Relaxed structures from a DFT study of N on F's site in MgF2 (P42/mnm)

They can include metastable forms and reference structures, such as a clean host or a free molecule. Learned potentials proposed many of the starting structures, and made any amorphous part.

A periodic cell (F127Mg64N, charge +3, atomic moments summing to 0.8 μB), relaxed in r2SCAN:
192
Lattice="-9.2388 -9.2388 0 9.2388 -9.2388 0 0 -9.2388 12.1788" pbc="T T T"
F 5.967 -12.445 0.014
F 3.202 -10.699 0
Mg -4.627 -9.428 0.016
F -1.431 -6.042 0.029
Mg -0.155 -0.186 -0.001
Mg -0.12 -13.767 0.128
Mg 4.566 -13.71 0.083
F -0.839 -17.547 1.437
F 0.947 -14.824 1.432
F -8.279 -10.074 1.446
F -5.588 -8.357 1.432
Mg -2.315 -16.186 1.508
F -3.679 -14.766 1.489
F -5.549 -12.973 1.491
Mg -6.951 -11.59 1.519
Mg 6.901 -11.564 1.545
Mg -2.325 -11.549 1.548
Mg 2.27 -11.536 1.545
F 0.877 -10.158 1.518
F 5.517 -10.163 1.504
F -3.681 -10.117 1.532
F -1.014 -8.358 1.465
F 3.681 -8.356 1.5
Mg 2.299 -6.937 1.49
F -3.75 -5.5 1.519
F 0.905 -5.523 1.49
F -0.958 -3.738 1.503
Mg 2.469 -16.05 1.645
F -0.945 -12.958 1.621
F 3.631 -12.972 1.588
Mg -2.348 -6.9 1.553
Mg 0.026 -18.452 3.036
F -3.215 -17.097 3.015
F 1.432 -17.034 3.002
F -1.365 -15.3 3.01
Mg -4.622 -13.863 3.007
F 1.374 -12.481 3.045
F -7.884 -12.442 3.02
F -3.245 -12.435 3.044
F 6.002 -12.437 3.048
F 3.204 -10.65 3.045
F -6.031 -10.637 3.005
F -1.405 -10.631 3.044
F 7.858 -10.618 2.998
Mg -0.031 -9.227 3.035
Mg 4.603 -9.246 3.024
F -3.282 -7.814 3.022
F 1.355 -7.829 3.002
F -1.405 -6.041 3.043
F 3.231 -6.038 2.998
Mg -0.014 -4.631 3.015
F 3.274 -15.231 3.147
Mg 0.001 -13.89 3.099
Mg 4.637 -13.819 3.116
Mg -4.642 -9.251 3.063
F -0.913 -17.559 4.545
Mg -2.322 -16.178 4.54
F -3.683 -14.755 4.515
F 8.3 -12.964 4.527
F -5.542 -12.939 4.515
Mg -6.945 -11.547 4.542
F 5.525 -10.134 4.55
F 3.679 -8.34 4.546
Mg 2.303 -6.938 4.496
F 0.917 -5.539 4.529
F 0.917 -19.361 4.551
F 3.681 -17.586 4.565
Mg 2.3 -16.186 4.627
F 0.913 -14.788 4.585
F 5.554 -14.753 4.594
F -0.929 -12.965 4.577
F 3.686 -12.943 4.603
Mg -2.297 -11.532 4.563
Mg 2.29 -11.545 4.571
Mg 6.933 -11.527 4.551
F -3.703 -10.135 4.566
F 0.919 -10.115 4.563
F -0.92 -8.325 4.57
Mg -2.324 -6.938 4.574
F -5.96 -15.234 5.979
Mg -4.593 -13.822 6.002
Mg -0.003 -4.638 6.007
F -1.412 -19.868 6.068
Mg -0.031 -18.469 6.08
Mg 4.606 -18.489 6.091
F -3.283 -17.055 6.089
F 1.362 -17.08 6.117
F 6.009 -17.087 6.096
F -1.413 -15.276 6.074
F 3.229 -15.286 6.12
Mg -0.016 -13.87 6.096
Mg 4.61 -13.867 6.108
F -7.868 -12.467 6.063
F -3.226 -12.439 6.068
F 1.352 -12.438 6.09
F 5.98 -12.432 6.066
F -6.032 -10.652 6.067
F -1.369 -10.626 6.112
F 3.197 -10.634 6.11
Mg 0.026 -9.212 6.082
Mg 4.587 -9.244 6.051
F 1.426 -7.786 6.124
F -1.367 -6.059 6.102
F -0.966 -22.19 7.481
Mg -6.781 -16.035 7.488
F -5.601 -12.971 7.53
Mg -2.339 -20.782 7.564
Mg 2.273 -20.778 7.569
F -3.686 -19.351 7.579
F 0.876 -19.404 7.596
F -1.017 -17.605 7.647
F 3.679 -17.602 7.617
Mg 2.295 -16.182 7.628
Mg 6.917 -16.186 7.604
Mg -2.352 -16.145 7.564
F -8.287 -14.763 7.635
F 0.904 -14.766 7.615
F 5.555 -14.765 7.628
F -3.742 -14.734 7.597
F -0.948 -12.971 7.612
F 3.68 -12.977 7.62
Mg -2.326 -11.56 7.572
Mg 2.281 -11.587 7.595
F -3.716 -10.163 7.612
F -5.586 -17.585 7.677
F 0.952 -10.075 7.672
F -0.87 -8.325 7.671
Mg -0.13 -22.995 8.967
Mg -4.663 -13.709 9.035
F 1.372 -21.762 9.138
F -3.219 -21.708 9.117
F -1.375 -19.961 9.119
F 3.209 -19.944 9.116
Mg -4.631 -18.659 9.091
Mg -0.01 -18.517 9.115
Mg 4.594 -18.5 9.125
F 1.355 -17.096 9.136
F 6.031 -17.104 9.13
F -1.428 -15.281 9.085
F 3.213 -15.285 9.143
Mg -0.013 -13.867 9.116
Mg 4.599 -13.879 9.129
F -3.265 -12.441 9.1
F 1.322 -12.425 9.139
F 3.221 -10.741 9.121
Mg -0.147 -9.406 9.128
F -5.881 -15.325 9.154
F 7.907 -15.294 9.155
F -1.452 -10.736 9.157
F -3.481 -16.933 9.313
F -8.034 -16.804 9.394
F 1.041 -24.262 10.598
F -0.851 -22.292 10.642
F 3.659 -22.234 10.649
Mg -2.292 -20.843 10.643
Mg 2.281 -20.786 10.646
F -3.659 -19.411 10.642
F 0.882 -19.424 10.648
F 5.504 -19.417 10.649
F -5.646 -17.848 10.642
F -0.96 -17.642 10.646
F 3.683 -17.607 10.648
Mg 2.29 -16.191 10.648
Mg 6.879 -16.185 10.649
Mg -2.124 -16.136 10.644
F 0.864 -14.79 10.648
F 5.549 -14.761 10.645
F -0.99 -13.017 10.645
Mg -2.391 -11.618 10.648
Mg 2.289 -11.601 10.646
F 8.33 -17.61 10.672
N -7.888 -16.362 10.699
Mg -4.949 -16.141 10.657
F -3.715 -14.688 10.653
F 3.685 -12.984 10.65
F 0.946 -10.049 10.661
F -3.492 -16.934 11.971
F -1.333 -24.528 12.131
F -1.46 -10.747 12.149
F 1.378 -21.769 12.157
F -3.209 -21.712 12.174
F -6.017 -19.983 12.172
F -1.377 -19.955 12.169
Mg -0.007 -18.511 12.177
Mg 4.591 -18.497 12.171
F 1.359 -17.094 12.161
F 6.027 -17.103 12.169
F -5.903 -15.336 12.156
F 3.215 -15.286 12.151
Mg -0.014 -13.861 12.173
Mg 4.605 -13.882 12.165
F 1.32 -12.419 12.156

A periodic cell (F51Mg26N, charge +3, atomic moments summing to 0.8 μB), relaxed in r2SCAN:
78
Lattice="9.2388 0 -3.0447 0 4.6194 -9.1341 4.6194 9.2388 0" pbc="T T T"
F 10.342 13.137 -10.839
F 8.164 5.517 -10.689
F 10.205 8.237 -10.704
Mg 6.931 7.119 -10.576
F 8.379 9.967 -10.616
Mg 11.534 11.398 -10.638
Mg 4.684 4.668 -9.158
F 10.614 6.04 -9.2
F 7.962 12.387 -9.195
F 12.48 12.478 -9.242
N 1.175 4.807 -9.15
Mg 9.084 4.786 -9.071
F 5.989 6.122 -9.139
F 3.176 7.75 -9.149
F 7.929 7.794 -9.066
Mg 9.364 9.123 -9.109
Mg 4.61 9.243 -9.127
F 6.021 10.693 -9.132
F 10.588 10.668 -9.13
F 1.037 3.961 -8.076
F 3.619 5.507 -7.687
F 12.913 10.224 -7.69
Mg 7.142 11.387 -7.654
Mg 11.528 11.611 -7.652
F 5.554 3.79 -7.64
F 5.559 8.386 -7.618
F 3.638 10.011 -7.603
F 8.415 10.019 -7.62
F 8.242 5.562 -7.543
Mg 6.92 6.991 -7.548
Mg 2.479 7.056 -7.472
F 10.257 8.321 -7.548
F 3.191 3.251 -6.193
F 5.971 10.754 -6.21
F 7.876 3.224 -6.147
Mg 9.203 4.649 -6.082
Mg 4.588 4.669 -6.126
F 10.584 6.042 -6.081
F 5.928 6.125 -6.075
Mg 9.315 9.227 -6.061
Mg 4.675 9.269 -6.075
F 10.623 10.71 -6.092
F 3.307 7.849 -5.96
F 7.902 7.836 -5.997
Mg 2.241 2.368 -4.657
Mg 6.897 2.499 -4.648
F 10.152 3.686 -4.577
F 0.87 3.789 -4.631
F 5.544 3.839 -4.603
F 3.669 5.524 -4.585
Mg 11.523 6.78 -4.569
F 8.262 10.158 -4.63
F 8.264 5.495 -4.525
Mg 2.334 6.906 -4.516
Mg 6.877 6.948 -4.544
F 5.553 8.45 -4.477
F 12.773 10.137 -4.542
F 10.357 8.499 -4.373
F 3.281 3.22 -3.2
F 7.834 3.19 -3.053
Mg 9.243 4.56 -3.061
Mg 4.617 4.678 -3.081
Mg 8.997 9.324 -3.057
Mg 4.456 9.399 -3.106
F 1.366 1.441 -2.998
F 5.941 1.507 -3.043
F 10.557 6.011 -3.034
F 5.946 6.13 -2.963
F 12.54 7.588 -3.039
F 7.816 7.811 -2.967
Mg 11.856 9.315 -3.042
F 3.285 7.812 -2.931
Mg 2.421 2.489 -1.678
F 3.595 0.909 -1.476
F 5.527 3.796 -1.534
F 3.617 5.388 -1.525
Mg 7.096 6.717 -1.51
F 5.648 8.584 -1.097

A periodic cell (F127Mg64N, charge +3, atomic moments summing to 0.8 μB), relaxed in r2SCAN:
192
Lattice="-9.2388 -9.2388 0 9.2388 -9.2388 0 0 -9.2388 12.1788" pbc="T T T"
F -1.367 -15.295 0.002
Mg -4.536 -13.937 0.001
Mg 0.016 -13.858 0
F -3.194 -12.487 0.001
F 1.418 -12.498 0.002
F -5.987 -10.716 0
F -1.379 -10.676 0.002
F 3.267 -10.726 0.003
Mg -4.584 -9.263 0.003
Mg 0.019 -9.267 0.001
Mg 4.429 -9.218 0.002
Mg 7.25 -9.211 0.002
F 1.458 -7.879 0.002
F -3.251 -7.839 0.001
F 6.011 -7.765 0
F -6.105 -6.135 0.001
F -1.392 -6.057 0.001
F 3.303 -6.104 0.002
Mg -4.643 -4.683 0.003
Mg 0.028 -4.697 0.001
F -3.265 -3.264 -0.001
F 1.41 -3.209 0
F -1.289 -1.679 0.002
F -8.224 -9.946 1.073
F 5.796 -10.013 1.327
F -1.045 -17.624 1.492
F 0.917 -14.848 1.508
F -5.459 -13.064 1.506
F -0.895 -13.006 1.536
F 3.68 -13.043 1.526
Mg -6.772 -11.744 1.521
Mg 6.945 -11.742 1.546
Mg -2.288 -11.568 1.526
Mg 2.315 -11.595 1.534
F -3.728 -10.172 1.523
F 0.956 -10.172 1.515
F -5.632 -8.368 1.477
F -0.903 -8.359 1.506
Mg -2.299 -6.961 1.52
Mg 2.327 -6.948 1.533
F -3.735 -5.564 1.531
F 0.979 -5.526 1.516
F -0.899 -3.819 1.522
Mg -2.268 -16.022 1.614
F -3.666 -14.756 1.556
F 3.733 -8.368 1.565
Mg 2.433 -16.053 1.68
F 1.356 -17.097 2.973
F -3.212 -12.471 3.042
F -7.882 -12.4 2.975
F -1.378 -10.665 3.034
F 3.324 -10.682 3
F 7.894 -10.662 2.959
F -6.081 -10.635 2.97
Mg -4.623 -9.266 3.043
Mg 0.013 -9.256 3.024
F -3.257 -7.845 3.02
F 1.41 -7.847 3.034
F -1.386 -6.049 3.027
F 3.261 -6.048 3.039
F -3.18 -17.058 3.051
F -1.332 -15.282 3.12
Mg -4.596 -13.876 3.086
Mg 0.032 -13.852 3.081
Mg 4.642 -13.86 3.083
F 1.432 -12.481 3.054
F 5.996 -12.434 3.058
Mg 4.662 -9.224 3.082
Mg 0.025 -4.67 3.053
Mg -0.152 -18.354 3.15
F 3.26 -15.261 3.171
F 0.877 -19.342 4.518
F 3.671 -17.614 4.545
F 8.345 -12.951 4.535
F -5.555 -12.935 4.542
F -3.715 -10.171 4.548
F 0.946 -10.155 4.537
F -0.917 -8.356 4.535
Mg -2.307 -6.945 4.54
Mg 2.308 -16.199 4.638
Mg -2.332 -16.139 4.646
F -3.697 -14.755 4.587
F 0.934 -14.793 4.581
F 5.56 -14.753 4.575
F -0.896 -12.962 4.579
F 3.719 -12.941 4.578
Mg -2.295 -11.559 4.561
Mg 6.955 -11.562 4.59
Mg -6.959 -11.527 4.563
Mg 2.338 -11.544 4.571
F 5.589 -10.133 4.558
F 3.728 -8.35 4.575
Mg 2.327 -6.946 4.552
F 0.952 -5.52 4.56
F -0.963 -17.548 4.665
Mg 0.01 -9.261 6.035
F -1.382 -6.019 6.046
F 1.393 -21.675 6.081
F -1.374 -19.896 6.093
Mg -4.61 -18.492 6.11
Mg 0.006 -18.497 6.149
F -3.245 -17.072 6.129
F 1.397 -17.103 6.117
F -5.997 -15.276 6.066
F -1.383 -15.259 6.134
F 3.243 -15.278 6.114
Mg -9.226 -13.859 6.076
Mg 0.017 -13.863 6.104
Mg -4.625 -13.844 6.089
Mg 4.615 -13.847 6.091
F -3.214 -12.452 6.085
F 6.021 -12.45 6.095
F 1.395 -12.44 6.1
F -1.372 -10.658 6.089
F -6.018 -10.634 6.074
F 3.222 -10.636 6.105
Mg -4.603 -9.258 6.075
F 1.397 -7.862 6.064
F -3.243 -7.833 6.053
Mg -6.934 -16.195 7.542
Mg 6.913 -16.14 7.535
F -0.958 -8.31 7.519
F -0.898 -22.198 7.601
Mg -2.299 -20.795 7.621
Mg 2.339 -20.781 7.611
F -3.719 -19.407 7.636
F 0.945 -19.394 7.645
F -5.572 -17.612 7.639
F -0.917 -17.591 7.646
F 3.732 -17.594 7.609
Mg -2.308 -16.182 7.64
Mg 2.332 -16.191 7.629
F -8.308 -14.788 7.6
F -3.68 -14.752 7.606
F 0.955 -14.765 7.619
F 5.546 -14.756 7.594
F -0.887 -12.956 7.647
F -5.517 -12.939 7.601
F 3.688 -12.94 7.64
Mg -2.276 -11.568 7.591
Mg 2.286 -11.532 7.618
F -3.642 -10.138 7.623
F 0.882 -10.108 7.664
F -5.981 -15.258 9.01
Mg -0.147 -9.119 9.032
Mg 0.031 -23.085 9.101
F -3.213 -21.71 9.141
F 1.433 -21.717 9.128
F -1.381 -19.902 9.146
Mg -4.627 -18.501 9.14
Mg 4.67 -18.468 9.101
F 1.414 -17.09 9.146
F 6.063 -17.059 9.129
F 3.265 -15.292 9.141
F 7.91 -15.28 9.062
Mg -4.599 -13.857 9.098
Mg 0.03 -13.915 9.129
Mg 4.646 -13.88 9.097
F -3.239 -12.434 9.123
F 3.325 -19.921 9.181
Mg 0.011 -18.493 9.157
F -7.883 -17.096 9.205
F -3.26 -17.082 9.16
F -1.387 -15.288 9.156
F 1.362 -12.409 9.204
F -1.339 -10.666 9.221
F 3.159 -10.638 9.214
Mg -6.806 -16.052 10.5
F -0.899 -22.244 10.646
Mg 2.312 -20.827 10.648
F 3.74 -17.605 10.615
Mg 2.331 -16.191 10.648
Mg 6.974 -16.022 10.567
F 5.575 -14.758 10.626
Mg -2.291 -11.741 10.634
F 0.919 -24.084 10.677
F 3.678 -22.276 10.657
Mg -2.29 -20.804 10.655
F -3.731 -19.409 10.657
F 0.949 -19.407 10.665
F -5.634 -17.607 10.702
F -0.904 -17.596 10.676
F 8.196 -17.625 10.691
Mg -2.301 -16.199 10.662
F -3.736 -14.8 10.652
F 0.98 -14.771 10.666
F -0.895 -13.057 10.659
F 3.78 -13.067 10.676
Mg 2.468 -11.748 10.66
F 5.797 -19.252 10.851
F 1.017 -9.949 11.093
N -8.054 -18.347 12.173

A periodic cell (F51Mg26N, charge +3, net moment 1 μB), relaxed in HSE06:
78
Lattice="9.2388 0 -3.0447 0 4.6194 -9.1341 4.6194 9.2388 0" pbc="T T T"
F 8.361 5.484 -10.75
Mg 7.122 6.945 -10.667
F 10.146 8.277 -10.723
F 10.209 12.929 -10.658
Mg 11.504 11.472 -10.603
F 8.227 10.097 -10.541
F 5.777 6.19 -9.334
Mg 9.282 4.591 -9.191
F 10.639 6.058 -9.212
Mg 4.641 4.468 -9.11
F 3.365 7.8 -9.126
F 7.848 7.811 -9.128
Mg 9.239 9.218 -9.071
F 10.601 10.628 -9.082
F 5.935 10.766 -9.129
F 7.882 12.377 -9.111
F 12.499 12.415 -9.143
Mg 4.598 9.415 -9.046
F 8.195 5.533 -7.788
F 0.962 3.771 -7.69
F 3.681 5.538 -7.688
F 5.62 3.779 -7.598
Mg 11.458 6.877 -7.606
Mg 6.873 7.01 -7.615
F 10.136 8.312 -7.577
F 5.543 8.434 -7.588
F 8.271 10.096 -7.578
Mg 6.944 11.541 -7.604
Mg 11.556 11.538 -7.594
Mg 2.477 7.08 -7.503
F 3.65 10.106 -7.514
F 12.967 10.156 -7.501
Mg 9.017 4.733 -6.264
F 3.294 3.252 -6.157
Mg 4.636 4.674 -6.122
F 10.53 5.927 -6.084
F 5.987 6.091 -6.101
F 7.861 7.792 -6.075
Mg 9.205 9.241 -6.069
F 10.585 10.665 -6.068
F 7.873 3.183 -6.048
F 3.281 7.874 -5.96
Mg 4.676 9.305 -6
F 6.028 10.745 -6.014
Mg 6.828 2.324 -4.567
Mg 2.463 2.463 -4.631
F 10.257 3.43 -4.602
F 5.54 3.799 -4.556
F 8.327 5.429 -4.574
F 3.631 5.508 -4.617
Mg 11.42 6.804 -4.558
Mg 6.921 6.946 -4.57
F 10.169 8.327 -4.574
F 0.934 3.751 -4.539
F 8.265 10.122 -4.488
F 12.822 10.06 -4.502
F 5.591 8.436 -4.449
F 7.881 3.175 -3.1
Mg 4.601 4.793 -3.107
Mg 13.687 9.003 -3.057
Mg 9.24 9.084 -3.065
F 3.38 3.169 -3.014
F 10.557 5.923 -3.024
F 5.985 6.108 -3.028
F 12.393 7.646 -3.049
F 3.151 7.662 -3.004
F 7.913 7.691 -3.044
Mg 4.407 9.057 -3.01
F 5.795 1.552 -2.876
Mg 9.074 4.714 -2.916
F 1.166 1.703 -2.717
F 3.612 0.641 -1.53
N 1.318 2.133 -1.456
Mg 4.27 2.363 -1.492
F 5.55 3.794 -1.519
F 3.638 5.455 -1.513
Mg 6.92 6.974 -1.498
F 5.547 8.447 -1.519

A periodic cell (F51Mg26N, charge +2), relaxed in HSE06:
78
Lattice="9.2388 0 -3.0447 0 4.6194 -9.1341 4.6194 9.2388 0" pbc="T T T"
F 8.377 5.537 -10.727
Mg 6.945 6.882 -10.653
F 10.108 8.227 -10.666
F 10.194 12.88 -10.664
F 8.309 10.142 -10.596
Mg 11.524 11.465 -10.612
Mg 9.243 4.605 -9.174
F 7.775 7.855 -9.165
F 6.022 10.698 -9.157
Mg 4.702 4.522 -9.117
F 5.981 6.03 -9.148
F 10.657 6.018 -9.141
Mg 9.215 9.211 -9.093
F 10.638 10.58 -9.093
F 12.456 12.448 -9.137
F 7.878 12.454 -9.128
Mg 4.66 9.375 -9.02
F 3.265 7.933 -8.916
F 0.943 3.784 -7.697
F 8.301 5.548 -7.688
F 3.67 5.556 -7.684
F 5.564 3.717 -7.583
Mg 11.482 6.893 -7.554
Mg 6.912 6.959 -7.614
F 10.104 8.285 -7.582
F 5.551 8.383 -7.564
F 8.299 10.135 -7.593
Mg 11.548 11.524 -7.598
Mg 6.953 11.574 -7.629
F 3.74 10.171 -7.51
F 12.989 10.168 -7.528
Mg 2.422 7.047 -7.419
Mg 9.117 4.635 -6.186
F 7.823 3.193 -6.068
F 3.239 3.274 -6.144
Mg 4.632 4.661 -6.121
F 10.611 5.892 -6.062
F 6.018 6.056 -6.084
F 7.842 7.822 -6.077
Mg 9.203 9.242 -6.072
F 10.595 10.635 -6.081
F 6.038 10.7 -6.076
Mg 4.679 9.274 -6.002
F 3.25 7.899 -5.932
Mg 2.369 2.399 -4.652
Mg 6.857 2.305 -4.565
F 10.061 3.452 -4.554
F 0.886 3.694 -4.575
F 5.537 3.77 -4.575
F 8.358 5.46 -4.564
F 3.712 5.585 -4.619
Mg 6.954 6.936 -4.563
F 10.143 8.277 -4.592
Mg 11.467 6.816 -4.54
F 5.589 8.406 -4.455
F 8.275 10.143 -4.496
F 12.805 10.051 -4.535
F 3.277 3.32 -3.208
Mg 4.647 4.767 -3.126
Mg 9.297 9.134 -3.068
Mg 13.697 9.103 -3.075
F 5.956 1.405 -3.018
F 7.766 3.22 -3.028
Mg 9.132 4.617 -2.955
F 10.621 5.88 -3.02
F 6.052 6.052 -3.008
F 3.186 7.713 -2.982
F 12.416 7.693 -3.041
F 7.892 7.787 -3.045
Mg 4.477 9.135 -2.995
F 1.2 1.603 -2.762
F 3.79 0.772 -1.52
Mg 3.499 2.596 -1.497
F 5.282 3.544 -1.503
F 3.68 5.428 -1.502
Mg 6.969 6.984 -1.511
F 5.55 8.405 -1.498
N 1.426 2.095 -1.409

A periodic cell (F51Mg26N, charge +1, net moment 1 μB), relaxed in HSE06:
78
Lattice="9.2388 0 -3.0447 0 4.6194 -9.1341 4.6194 9.2388 0" pbc="T T T"
F 8.906 5.886 -10.842
Mg 6.843 7.077 -10.672
F 10.191 8.414 -10.607
F 8.328 10.13 -10.63
Mg 11.487 11.514 -10.626
F 10.108 12.938 -10.647
F 6.095 5.995 -9.211
F 7.846 7.831 -9.167
F 5.982 10.669 -9.166
F 12.443 12.537 -9.179
Mg 9.362 4.542 -9.062
Mg 4.624 4.631 -9.131
F 3.148 7.799 -9.139
Mg 9.249 9.249 -9.102
Mg 4.566 9.264 -9.134
F 10.628 10.666 -9.091
F 7.795 12.493 -9.143
N 0.901 5.948 -8.63
F 5.508 8.312 -7.658
F 5.521 3.729 -7.617
F 8.361 5.507 -7.648
F 3.708 5.571 -7.635
Mg 6.948 6.914 -7.63
Mg 11.567 6.942 -7.559
F 10.148 8.319 -7.601
F 3.683 10.14 -7.606
F 8.322 10.145 -7.61
F 12.979 10.2 -7.644
Mg 6.937 11.53 -7.633
Mg 11.556 11.584 -7.61
F 5.432 12.849 -7.622
Mg 2.351 7.019 -7.49
F 7.84 3.21 -6.075
F 3.183 3.255 -6.12
Mg 4.621 4.629 -6.095
Mg 9.221 4.606 -6.072
F 6.04 6.014 -6.115
F 10.631 5.986 -6.088
F 7.843 7.838 -6.114
Mg 4.649 9.249 -6.105
Mg 9.246 9.238 -6.09
F 6.043 10.63 -6.108
F 10.647 10.636 -6.101
F 1.475 5.973 -5.992
F 3.244 7.879 -6.015
Mg 2.338 2.287 -4.595
Mg 6.93 2.278 -4.575
F 5.524 3.689 -4.572
F 8.344 5.524 -4.567
F 3.75 5.571 -4.578
Mg 6.944 6.931 -4.588
Mg 11.472 6.898 -4.574
F 5.551 8.344 -4.591
F 10.139 8.334 -4.567
F 12.94 10.068 -4.581
F 8.361 10.164 -4.559
F 0.914 3.644 -4.508
F 10.137 3.658 -4.532
F 3.251 3.264 -3.12
Mg 4.627 4.677 -3.077
F 6.063 5.998 -3.066
F 7.87 7.826 -3.066
Mg 4.618 9.261 -3.112
F 1.433 1.407 -3.025
F 6.083 1.369 -2.986
F 7.812 3.242 -3.049
Mg 9.229 4.62 -3.027
F 10.607 6.002 -3.037
F 3.217 7.84 -3.007
F 12.354 7.79 -3.026
Mg 9.24 9.236 -3.038
F 5.578 8.271 -1.666
Mg 2.393 2.421 -1.637
Mg 6.979 6.901 -1.558
F 3.665 0.936 -1.499
F 5.446 3.745 -1.523
F 3.668 5.535 -1.528
Mg 4.6 8.886 -0.191

A periodic cell (F51Mg26N, net moment 2 μB), relaxed in HSE06:
78
Lattice="9.2388 0 -3.0447 0 4.6194 -9.1341 4.6194 9.2388 0" pbc="T T T"
Mg 6.923 6.923 -10.658
F 10.166 8.343 -10.657
F 8.329 10.145 -10.657
F 10.14 12.942 -10.652
F 8.254 5.472 -10.639
Mg 11.521 11.519 -10.641
F 10.654 6.036 -9.172
Mg 4.624 4.629 -9.134
Mg 9.243 4.623 -9.145
N 1.318 5.947 -9.136
F 6.003 6.04 -9.128
F 7.846 7.831 -9.143
F 3.293 7.907 -9.135
Mg 9.233 9.234 -9.133
Mg 4.664 9.284 -9.134
F 10.631 10.628 -9.117
F 6.047 10.654 -9.134
F 12.448 12.45 -9.13
F 7.839 12.478 -9.133
F 5.533 3.716 -7.614
F 8.329 5.529 -7.619
F 3.725 5.55 -7.611
Mg 6.934 6.934 -7.614
Mg 2.392 7.013 -7.615
F 10.146 8.325 -7.616
F 5.554 8.353 -7.604
F 8.326 10.148 -7.614
F 3.719 10.156 -7.601
F 12.963 10.162 -7.603
Mg 6.941 11.561 -7.605
Mg 11.552 11.55 -7.607
F 5.483 12.885 -7.594
F 3.226 3.232 -6.087
F 7.845 3.212 -6.083
Mg 4.629 4.625 -6.091
Mg 9.233 4.613 -6.099
F 6.022 6.03 -6.091
F 10.632 6.006 -6.11
F 7.85 7.838 -6.093
F 3.245 7.866 -6.068
Mg 9.239 9.242 -6.092
Mg 4.643 9.26 -6.078
F 6.042 10.64 -6.081
F 10.621 10.65 -6.098
Mg 2.313 2.313 -4.562
Mg 6.922 2.3 -4.57
F 0.914 3.712 -4.573
F 5.547 3.723 -4.572
F 10.169 3.726 -4.573
F 3.72 5.541 -4.576
F 8.327 5.523 -4.574
Mg 2.308 6.928 -4.578
Mg 6.939 6.938 -4.571
Mg 11.522 6.902 -4.588
F 5.549 8.346 -4.558
F 10.141 8.322 -4.572
F 12.874 10.091 -4.586
F 8.33 10.151 -4.565
F 3.249 3.248 -3.07
Mg 4.644 4.645 -3.054
F 6.045 6.021 -3.054
F 3.21 7.831 -3.056
F 1.419 1.421 -3.009
F 6.004 1.407 -3.045
F 7.851 3.198 -3.048
Mg 9.229 4.609 -3.049
F 10.618 5.999 -3.047
F 7.847 7.846 -3.044
F 12.394 7.772 -3.046
Mg 13.745 9.126 -3.045
Mg 4.626 9.244 -3.035
Mg 9.243 9.238 -3.046
F 3.725 0.929 -1.524
Mg 2.394 2.394 -1.522
F 5.554 3.733 -1.531
F 3.721 5.538 -1.532
Mg 6.941 6.94 -1.526
F 5.483 8.264 -1.541

A periodic cell (F51Mg26N, charge -1, net moment 1 μB), relaxed in HSE06:
78
Lattice="9.2388 0 -3.0447 0 4.6194 -9.1341 4.6194 9.2388 0" pbc="T T T"
Mg 6.93 6.922 -10.656
F 8.331 10.156 -10.672
F 8.201 5.449 -10.605
F 10.173 8.404 -10.62
Mg 11.555 11.56 -10.649
F 10.146 12.95 -10.643
Mg 9.245 4.629 -9.157
Mg 4.586 4.657 -9.131
N 1.356 5.983 -9.137
F 10.63 6.022 -9.074
F 5.997 6.052 -9.119
F 7.849 7.841 -9.134
F 3.305 7.921 -9.136
Mg 4.648 9.265 -9.13
Mg 9.237 9.258 -9.137
F 6.06 10.621 -9.135
F 10.632 10.66 -9.126
F 7.831 12.465 -9.132
F 12.451 12.451 -9.105
Mg 2.284 6.907 -7.661
F 5.531 3.717 -7.618
F 3.772 5.548 -7.566
F 8.318 5.53 -7.611
Mg 6.929 6.933 -7.612
F 5.565 8.356 -7.594
F 10.15 8.353 -7.611
F 12.938 10.141 -7.612
F 3.737 10.18 -7.597
F 8.326 10.155 -7.612
Mg 6.92 11.554 -7.605
Mg 11.55 11.555 -7.608
F 5.449 12.824 -7.561
F 3.224 3.222 -6.088
F 7.843 3.224 -6.086
Mg 4.635 4.62 -6.084
Mg 9.245 4.636 -6.103
F 6.045 6.015 -6.081
F 10.636 6.047 -6.1
F 3.223 7.841 -6.101
F 7.852 7.838 -6.088
Mg 4.618 9.238 -6.083
Mg 9.242 9.248 -6.093
F 6.049 10.613 -6.072
F 10.609 10.671 -6.103
Mg 2.316 2.318 -4.56
Mg 6.94 2.302 -4.57
F 0.91 3.717 -4.574
F 5.539 3.706 -4.569
F 10.177 3.784 -4.614
F 3.726 5.528 -4.56
F 8.336 5.535 -4.565
Mg 2.319 6.94 -4.585
Mg 6.94 6.929 -4.564
Mg 11.561 6.934 -4.576
F 5.526 8.312 -4.571
F 10.151 8.334 -4.575
F 12.824 10.066 -4.629
F 8.345 10.151 -4.574
F 1.398 1.393 -3.111
F 6.013 1.419 -3.055
Mg 9.278 4.592 -3.051
F 6.048 5.99 -3.065
F 3.209 7.832 -3.075
F 3.227 3.219 -3.044
F 7.857 3.206 -3.048
Mg 4.625 4.611 -3.04
F 10.641 6.033 -3.047
F 7.842 7.848 -3.048
F 12.436 7.829 -3.046
Mg 4.631 9.241 -3.029
Mg 9.256 9.241 -3.047
Mg 13.848 9.229 -3.048
F 3.774 0.927 -1.561
F 5.453 8.199 -1.578
Mg 2.285 2.285 -1.479
F 5.567 3.733 -1.531
F 3.74 5.556 -1.535
Mg 6.928 6.929 -1.53
